Crystal record: Hf2SiNi4Ge4 (Immm)

Hf2SiNi4Ge4 was derived from Hf2TiNi4Ge4 (Immm) by replacing Ti by Si.

Method
We optimised the atoms and lattice with plane-wave r2SCAN in our DFT code, keeping the symmetry. For comparison we relaxed it with the hybrid HSE06 (our DFT code) and PBEsol (our DFT code).

Computing times, on virtual CPUs of a shared AMD EPYC server
Method | k-points | One run
r2SCAN (our DFT code) | 9×9×9 | 79 s on 2 CPUs
r2SCAN (VASP) | 9×9×9 | not given
PBEsol (our DFT code) | 9×9×9 | 2 min on 1 CPU
r2SCAN (our DFT code, second run) | 9×9×9 | 50 s on 2 CPUs
HSE06 (our DFT code) | 9×9×9 | 77 s on 16 CPUs
HISS (our DFT code) | 9×9×9 | 79 s on 16 CPUs
One run is the wall time to compute the 11-atom cell from scratch, at fixed geometry with those k-points, plus any analysis of its bands, orbitals and charges, which differs between methods.

A machine-learned potential finds that this structure, once disturbed, distorts and gains at least 70 meV per atom. The properties listed below are for a state with no moment on Ni. HSE06 tends to make a metal's bands too wide and its moments too large, so a GGA is often nearer to measurement. The density of states is a broadened average over interpolated bands, and can be 20% or more from the value at the Fermi level itself.

Structure
data_Hf2SiNi4Ge4
_symmetry_space_group_name_H-M 'Immm'
_symmetry_Int_Tables_number 71
_cell_length_a 3.874
_cell_length_b 6.593
_cell_length_c 12.722
_cell_angle_alpha 90
_cell_angle_beta 90
_cell_angle_gamma 90
loop_
_atom_site_label
_atom_site_fract_x
_atom_site_fract_y
_atom_site_fract_z
Si1 0.5 0 0
Ni1 0 0.2071 0.1831
Ge1 0 0.2983 0
Ge2 0.5 0 0.2048
Hf1 0 0 0.3702

Stability
At 0 K, PBEsol finds it unstable, with imaginary vibration at the zone centre (down to 91i cm⁻¹).

Properties
Property | Method and value
Formation energy (eV/atom) | r2SCAN gives −0.350, HSE06 gives −0.401, PBEsol gives −0.443
Volume per atom (Å³) | r2SCAN gives 14.77, HSE06 gives 14.75, PBEsol gives 14.56
Bulk modulus (GPa) | PBEsol gives 153
Density of states within 0.4 eV of E_F (states/eV per atom) | r2SCAN gives 0.43, HSE06 gives 0.32, PBEsol gives 0.45
Shear modulus (GPa) | PBEsol gives 68
Debye temperature from elasticity (K) | PBEsol gives 365

It has no band gap in r2SCAN. It has none in HSE06 or HISS either.